Relaxed structures: SnMgO2

In SnMgO2, every Mg atom was replaced by Cu or Cd. Each began in the structure of SnMgO2, and the atoms and the lattice relaxed within its symmetry.

SnCdO2 (P4mm), held on the lattice of SnMgO2, relaxed in PBE+D3(BJ) (VASP):
{"group": "P4mm", "cell": {"a": 3.865, "c": 4.577}, "sites": [["Cd", "1a", 0, 0, 0.2417], ["O", "2c", 0, 0.5, 0.9927], ["Sn", "1b", 0.5, 0.5, 0.7729]]}
